Relaxed structures: AgCrS2

In AgCrS2, every Cr atom was replaced by Ti or V. Each began in the structure of AgCrS2, and the atoms and the lattice relaxed within its symmetry.

AgVS2 (C2/m), held on the lattice of AgCrS2, spin-polarized, relaxed in PBEsol (VASP):
{"group": "C2/m", "cell": {"a": 14.763, "b": 3.434, "c": 5.743, "beta": 98.33}, "sites": [["Ag", "4i", 0.25, 0, 0.7485], ["S", "4i", 0.0919, 0.5, 0.1967], ["S", "4i", 0.0919, 0, 0.6967], ["V", "2a", 0, 0, 0], ["V", "2d", 0, 0.5, 0.5]]}
